Relaxed structures: TiVW

In TiVW, every Ti atom was replaced by Zr, Nb or Hf. Each began in the structure of TiVW, and the atoms and the lattice relaxed within its symmetry.

TiVW (P4/nmm), relaxed in AM05 (VASP):
{"group": "P4/nmm", "origin": 2, "cell": {"a": 3.08, "c": 9.398}, "sites": [["Ti", "2c", 0.25, 0.25, 0.9012], ["V", "2c", 0.25, 0.25, 0.5813], ["W", "2c", 0.25, 0.25, 0.2658]]}

TiVW (P4/nmm), relaxed in vdW-DF2 (VASP):
{"group": "P4/nmm", "origin": 2, "cell": {"a": 3.176, "c": 9.658}, "sites": [["Ti", "2c", 0.25, 0.25, 0.9023], ["V", "2c", 0.25, 0.25, 0.5808], ["W", "2c", 0.25, 0.25, 0.2656]]}

TiVW (P4/nmm), relaxed in HSE06 (our DFT code):
{"group": "P4/nmm", "origin": 2, "cell": {"a": 3.111, "c": 9.452}, "sites": [["Ti", "2c", 0.25, 0.25, 0.8968], ["V", "2c", 0.25, 0.25, 0.5809], ["W", "2c", 0.25, 0.25, 0.2693]]}

ZrVW (P4/nmm), relaxed in AM05 (VASP):
{"group": "P4/nmm", "origin": 2, "cell": {"a": 3.135, "c": 10.132}, "sites": [["V", "2c", 0.25, 0.25, 0.5768], ["W", "2c", 0.25, 0.25, 0.2896], ["Zr", "2c", 0.25, 0.25, 0.8906]]}

ZrVW (P4/nmm), relaxed in vdW-DF2 (VASP):
{"group": "P4/nmm", "origin": 2, "cell": {"a": 3.242, "c": 10.478}, "sites": [["V", "2c", 0.25, 0.25, 0.5764], ["W", "2c", 0.25, 0.25, 0.2924], ["Zr", "2c", 0.25, 0.25, 0.8906]]}

ZrVW (P4/nmm), relaxed in r2SCAN (our DFT code):
{"group": "P4/nmm", "origin": 2, "cell": {"a": 3.172, "c": 10.254}, "sites": [["V", "2c", 0.25, 0.25, 0.5768], ["W", "2c", 0.25, 0.25, 0.2923], ["Zr", "2c", 0.25, 0.25, 0.8896]]}

ZrVW (P4/nmm), relaxed in HSE06 (our DFT code):
{"group": "P4/nmm", "origin": 2, "cell": {"a": 3.167, "c": 10.244}, "sites": [["V", "2c", 0.25, 0.25, 0.5767], ["W", "2c", 0.25, 0.25, 0.2952], ["Zr", "2c", 0.25, 0.25, 0.8892]]}

NbVW (P4/nmm), relaxed in AM05 (VASP):
{"group": "P4/nmm", "origin": 2, "cell": {"a": 3.13, "c": 9.389}, "sites": [["Nb", "2c", 0.25, 0.25, 0.907], ["V", "2c", 0.25, 0.25, 0.5798], ["W", "2c", 0.25, 0.25, 0.266]]}

NbVW (P4/nmm), relaxed in vdW-DF2 (VASP):
{"group": "P4/nmm", "origin": 2, "cell": {"a": 3.229, "c": 9.657}, "sites": [["Nb", "2c", 0.25, 0.25, 0.9074], ["V", "2c", 0.25, 0.25, 0.5792], ["W", "2c", 0.25, 0.25, 0.2666]]}

NbVW (P4/nmm), relaxed in r2SCAN (our DFT code):
{"group": "P4/nmm", "origin": 2, "cell": {"a": 3.154, "c": 9.455}, "sites": [["Nb", "2c", 0.25, 0.25, 0.9071], ["V", "2c", 0.25, 0.25, 0.58], ["W", "2c", 0.25, 0.25, 0.2661]]}

NbVW (P4/nmm), relaxed in HSE06 (our DFT code):
{"group": "P4/nmm", "origin": 2, "cell": {"a": 3.151, "c": 9.38}, "sites": [["Nb", "2c", 0.25, 0.25, 0.9069], ["V", "2c", 0.25, 0.25, 0.5797], ["W", "2c", 0.25, 0.25, 0.2672]]}

HfVW (P4/nmm), relaxed in AM05 (VASP):
{"group": "P4/nmm", "origin": 2, "cell": {"a": 3.133, "c": 10.027}, "sites": [["Hf", "2c", 0.25, 0.25, 0.8925], ["V", "2c", 0.25, 0.25, 0.5778], ["W", "2c", 0.25, 0.25, 0.2876]]}

HfVW (P4/nmm), relaxed in vdW-DF2 (VASP):
{"group": "P4/nmm", "origin": 2, "cell": {"a": 3.238, "c": 10.345}, "sites": [["Hf", "2c", 0.25, 0.25, 0.8928], ["V", "2c", 0.25, 0.25, 0.5775], ["W", "2c", 0.25, 0.25, 0.2896]]}

HfVW (P4/nmm), relaxed in r2SCAN (our DFT code):
{"group": "P4/nmm", "origin": 2, "cell": {"a": 3.17, "c": 10.116}, "sites": [["Hf", "2c", 0.25, 0.25, 0.8917], ["V", "2c", 0.25, 0.25, 0.5779], ["W", "2c", 0.25, 0.25, 0.2896]]}

HfVW (P4/nmm), relaxed in HSE06 (our DFT code):
{"group": "P4/nmm", "origin": 2, "cell": {"a": 3.17, "c": 10.148}, "sites": [["Hf", "2c", 0.25, 0.25, 0.8908], ["V", "2c", 0.25, 0.25, 0.5776], ["W", "2c", 0.25, 0.25, 0.2936]]}

ZrVW (P4/nmm), held on the lattice of TiVW, relaxed in PBEsol (our DFT code):
{"group": "P4/nmm", "origin": 2, "cell": {"a": 3.087, "c": 9.402}, "sites": [["V", "2c", 0.25, 0.25, 0.5772], ["W", "2c", 0.25, 0.25, 0.2804], ["Zr", "2c", 0.25, 0.25, 0.9005]]}

ZrVW (P4/nmm), held on the lattice of TiVW, relaxed in AM05 (VASP):
{"group": "P4/nmm", "origin": 2, "cell": {"a": 3.08, "c": 9.398}, "sites": [["V", "2c", 0.25, 0.25, 0.5773], ["W", "2c", 0.25, 0.25, 0.2804], ["Zr", "2c", 0.25, 0.25, 0.9003]]}

ZrVW (P4/nmm), held on the lattice of TiVW, relaxed in vdW-DF2 (VASP):
{"group": "P4/nmm", "origin": 2, "cell": {"a": 3.176, "c": 9.658}, "sites": [["V", "2c", 0.25, 0.25, 0.5765], ["W", "2c", 0.25, 0.25, 0.2832], ["Zr", "2c", 0.25, 0.25, 0.8989]]}

ZrVW (P4/nmm), held on the lattice of TiVW, relaxed in r2SCAN (our DFT code):
{"group": "P4/nmm", "origin": 2, "cell": {"a": 3.114, "c": 9.481}, "sites": [["V", "2c", 0.25, 0.25, 0.5774], ["W", "2c", 0.25, 0.25, 0.2822], ["Zr", "2c", 0.25, 0.25, 0.8993]]}

ZrVW (P4/nmm), held on the lattice of TiVW, relaxed in HSE06 (our DFT code):
{"group": "P4/nmm", "origin": 2, "cell": {"a": 3.113, "c": 9.451}, "sites": [["V", "2c", 0.25, 0.25, 0.5769], ["W", "2c", 0.25, 0.25, 0.2842], ["Zr", "2c", 0.25, 0.25, 0.8984]]}
